Crystal record: Cs2TiCl2Br4 (I4/mmm)

Cs2TiCl2Br4 was built from Cs2RuCl2Br4 (I4/mmm) by replacing Ru by Ti.

Method
r2SCAN: meta-GGA DFT (VASP), gave the structure
HSE06: hybrid DFT (VASP), at the r2SCAN geometry
PBEsol: plane-wave DFT (VASP), relaxed for itself
SevenNet-0: machine-learned potential, relaxed for itself

Computing times, on virtual CPUs of a shared Intel Xeon server
Method | k-points | One run
r2SCAN (VASP) | 6×6×6 | not given
r2SCAN (GPAW) | 6×6×6 | 5 min on 8 CPUs
PBEsol (VASP) | 6×6×6 | not given
v2-sregTM (VASP) | 6×6×6 | not given
HSE06 (VASP) | 3×3×3 | not given
SevenNet-0 | n/a | under 1 s on 1 CPU
One run is the wall time to compute the 9-atom cell from scratch, at fixed geometry with those k-points, plus any analysis of its bands, orbitals and charges, which differs between methods.

The formation energy's elemental references include the Br2 molecule.

Properties
Property | Method and value
Band gap (eV) | r2SCAN gives 1.77, HSE06 gives 2.68, PBEsol gives 1.41
Formation energy (eV/atom) | r2SCAN gives −1.972, PBEsol gives −1.763, SevenNet-0 gives −1.754
Volume per atom (Å³) | r2SCAN gives 33.75, PBEsol gives 32.09, SevenNet-0 gives 36.40
Bulk modulus (GPa) | SevenNet-0 gives 9
Harmonic-mean electron mass (m_e) | PBEsol gives 1.730

In r2SCAN the gap is nearly direct; the valence edge is mainly Br p; the conduction edge is mainly Ti d.

Stability
At 0 K, SevenNet-0 finds no imaginary vibration in a supercell of 72 atoms.

Structure
data_Cs2TiCl2Br4
_symmetry_space_group_name_H-M 'I4/mmm'
_symmetry_Int_Tables_number 139
_cell_length_a 7.53
_cell_length_b 7.53
_cell_length_c 10.714
_cell_angle_alpha 90
_cell_angle_beta 90
_cell_angle_gamma 90
loop_
_atom_site_label
_atom_site_fract_x
_atom_site_fract_y
_atom_site_fract_z
Cl1 0 0 0.2188
Br1 0.2376 0.2376 0
Ti1 0 0 0
Cs1 0 0.5 0.25

Ti has 4 Br at 2.53 and 2 Cl at 2.34 Å.